Relaxed structures: HfZrCSe

Biaxial strain was applied to HfZrCSe in the (0001) plane. Positive strain is tensile. The atoms and the rest of the lattice relaxed, so that the only stress is the imposed one.

HfZrCSe (R3m), -2.4% biaxial strain in the (0001) plane, relaxed in PBEsol (VASP):
{"group": "R3m", "cell": {"a": 3.352, "c": 19.033}, "sites": [["C", "3a", 0, 0, 0.9978], ["Hf", "3a", 0, 0, 0.2709], ["Se", "3a", 0, 0, 0.5017], ["Zr", "3a", 0, 0, 0.7296]]}

HfZrCSe (R3m), -1.2% biaxial strain in the (0001) plane, relaxed in PBEsol (VASP):
{"group": "R3m", "cell": {"a": 3.393, "c": 18.864}, "sites": [["C", "3a", 0, 0, 0.9978], ["Hf", "3a", 0, 0, 0.2711], ["Se", "3a", 0, 0, 0.5017], ["Zr", "3a", 0, 0, 0.7294]]}

HfZrCSe (R3m), +1.2% biaxial strain in the (0001) plane, relaxed in PBEsol (VASP):
{"group": "R3m", "cell": {"a": 3.475, "c": 18.548}, "sites": [["C", "3a", 0, 0, 0.9978], ["Hf", "3a", 0, 0, 0.2714], ["Se", "3a", 0, 0, 0.5017], ["Zr", "3a", 0, 0, 0.7291]]}

HfZrCSe (R3m), +2.4% biaxial strain in the (0001) plane, relaxed in PBEsol (VASP):
{"group": "R3m", "cell": {"a": 3.516, "c": 18.397}, "sites": [["C", "3a", 0, 0, 0.9978], ["Hf", "3a", 0, 0, 0.2715], ["Se", "3a", 0, 0, 0.5016], ["Zr", "3a", 0, 0, 0.7291]]}

HfZrCSe (R3m), +2.4% biaxial strain in the (0001) plane, other dimensions held, relaxed in PBEsol (VASP):
{"group": "R3m", "cell": {"a": 3.516, "c": 18.704}, "sites": [["C", "3a", 0, 0, 0.9977], ["Hf", "3a", 0, 0, 0.2719], ["Se", "3a", 0, 0, 0.5017], ["Zr", "3a", 0, 0, 0.7287]]}
